Relaxed structures: HfPd2Ag

In HfPd2Ag, one Hf atom in 8 was replaced by Sc, Zr or Ta. All runs used one cell of 32 atoms, in which the atoms and the lattice relaxed.

HfPd2Ag (P4/mmm), relaxed in r2SCAN:
{"group": "P4/mmm", "cell": {"a": 3.411, "c": 5.796}, "sites": [["Ag", "1b", 0, 0, 0.5], ["Hf", "1a", 0, 0, 0], ["Pd", "2h", 0.5, 0.5, 0.2476]]}

HfPd2Ag (P4/mmm), relaxed in HSE06:
{"group": "P4/mmm", "cell": {"a": 3.418, "c": 5.811}, "sites": [["Ag", "1b", 0, 0, 0.5], ["Hf", "1a", 0, 0, 0], ["Pd", "2h", 0.5, 0.5, 0.2462]]}

Sc substituting for Hf in HfPd2Ag (P4/mmm), 1 in 8, relaxed in r2SCAN:
{"group": "I4/mmm", "cell": {"a": 9.635, "c": 11.619}, "sites": [["Ag", "4d", 0, 0.5, 0.25], ["Ag", "4e", 0, 0, 0.2486], ["Ag", "8f", 0.25, 0.25, 0.25], ["Hf", "2b", 0, 0, 0.5], ["Hf", "4c", 0, 0.5, 0], ["Hf", "8h", 0.2489, 0.2489, 0], ["Pd", "16n", 0, 0.2495, 0.3764], ["Pd", "16n", 0, 0.2528, 0.1239], ["Sc", "2a", 0, 0, 0]]}

Sc substituting for Hf in HfPd2Ag (P4/mmm), 1 in 8, relaxed in PBEsol:
{"group": "I4/mmm", "cell": {"a": 9.579, "c": 11.485}, "sites": [["Ag", "4d", 0, 0.5, 0.25], ["Ag", "4e", 0, 0, 0.2487], ["Ag", "8f", 0.25, 0.25, 0.25], ["Hf", "2b", 0, 0, 0.5], ["Hf", "4c", 0, 0.5, 0], ["Hf", "8h", 0.2488, 0.2488, 0], ["Pd", "16n", 0, 0.2496, 0.3758], ["Pd", "16n", 0, 0.2524, 0.1245], ["Sc", "2a", 0, 0, 0]]}

Sc substituting for Hf in HfPd2Ag (P4/mmm), 1 in 8, relaxed in HSE06:
{"group": "I4/mmm", "cell": {"a": 9.654, "c": 11.652}, "sites": [["Ag", "4d", 0, 0.5, 0.25], ["Ag", "4e", 0, 0, 0.2487], ["Ag", "8f", 0.25, 0.25, 0.25], ["Hf", "2b", 0, 0, 0.5], ["Hf", "4c", 0, 0.5, 0], ["Hf", "8h", 0.2489, 0.2489, 0], ["Pd", "16n", 0, 0.2495, 0.3771], ["Pd", "16n", 0, 0.253, 0.1231], ["Sc", "2a", 0, 0, 0]]}

Zr substituting for Hf in HfPd2Ag (P4/mmm), 1 in 8, relaxed in r2SCAN:
{"group": "I4/mmm", "cell": {"a": 9.66, "c": 11.59}, "sites": [["Ag", "4d", 0, 0.5, 0.25], ["Ag", "4e", 0, 0, 0.2502], ["Ag", "8f", 0.25, 0.25, 0.25], ["Hf", "2b", 0, 0, 0.5], ["Hf", "4c", 0, 0.5, 0], ["Hf", "8h", 0.2497, 0.2497, 0.5], ["Pd", "16n", 0, 0.25, 0.3762], ["Pd", "16n", 0, 0.2513, 0.1241], ["Zr", "2a", 0, 0, 0]]}

Zr substituting for Hf in HfPd2Ag (P4/mmm), 1 in 8, relaxed in PBEsol:
{"group": "I4/mmm", "cell": {"a": 9.602, "c": 11.464}, "sites": [["Ag", "4d", 0, 0.5, 0.25], ["Ag", "4e", 0, 0, 0.2501], ["Ag", "8f", 0.25, 0.25, 0.25], ["Hf", "2b", 0, 0, 0.5], ["Hf", "4c", 0, 0.5, 0], ["Hf", "8h", 0.2497, 0.2497, 0.5], ["Pd", "16n", 0, 0.2499, 0.3756], ["Pd", "16n", 0, 0.251, 0.1246], ["Zr", "2a", 0, 0, 0]]}

Zr substituting for Hf in HfPd2Ag (P4/mmm), 1 in 8, relaxed in HSE06:
{"group": "I4/mmm", "cell": {"a": 9.677, "c": 11.616}, "sites": [["Ag", "4d", 0, 0.5, 0.25], ["Ag", "4e", 0, 0, 0.25], ["Ag", "8f", 0.25, 0.25, 0.25], ["Hf", "2b", 0, 0, 0.5], ["Hf", "4c", 0, 0.5, 0], ["Hf", "8h", 0.2498, 0.2498, 0.5], ["Pd", "16n", 0, 0.2499, 0.3769], ["Pd", "16n", 0, 0.2509, 0.1233], ["Zr", "2a", 0, 0, 0]]}

Ta substituting for Hf in HfPd2Ag (P4/mmm), 1 in 8, relaxed in r2SCAN:
{"group": "I4/mmm", "cell": {"a": 9.632, "c": 11.574}, "sites": [["Ag", "4d", 0, 0.5, 0.25], ["Ag", "4e", 0, 0, 0.2503], ["Ag", "8f", 0.25, 0.25, 0.25], ["Hf", "2b", 0, 0, 0.5], ["Hf", "4c", 0, 0.5, 0], ["Hf", "8h", 0.25, 0.25, 0], ["Pd", "16n", 0, 0.2454, 0.1227], ["Pd", "16n", 0, 0.2505, 0.3762], ["Ta", "2a", 0, 0, 0]]}

Ta substituting for Hf in HfPd2Ag (P4/mmm), 1 in 8, relaxed in PBEsol:
{"group": "I4/mmm", "cell": {"a": 9.577, "c": 11.446}, "sites": [["Ag", "4d", 0, 0.5, 0.25], ["Ag", "4e", 0, 0, 0.2501], ["Ag", "8f", 0.25, 0.25, 0.25], ["Hf", "2b", 0, 0, 0.5], ["Hf", "4c", 0, 0.5, 0], ["Hf", "8h", 0.2499, 0.2499, 0.5], ["Pd", "16n", 0, 0.2456, 0.1233], ["Pd", "16n", 0, 0.2503, 0.3756], ["Ta", "2a", 0, 0, 0]]}

Ta substituting for Hf in HfPd2Ag (P4/mmm), 1 in 8, relaxed in HSE06:
{"group": "I4/mmm", "cell": {"a": 9.648, "c": 11.604}, "sites": [["Ag", "4d", 0, 0.5, 0.25], ["Ag", "4e", 0, 0, 0.2503], ["Ag", "8f", 0.25, 0.25, 0.25], ["Hf", "2b", 0, 0, 0.5], ["Hf", "4c", 0, 0.5, 0], ["Hf", "8h", 0.2498, 0.2498, 0], ["Pd", "16n", 0, 0.2448, 0.122], ["Pd", "16n", 0, 0.2505, 0.3769], ["Ta", "2a", 0, 0, 0]]}
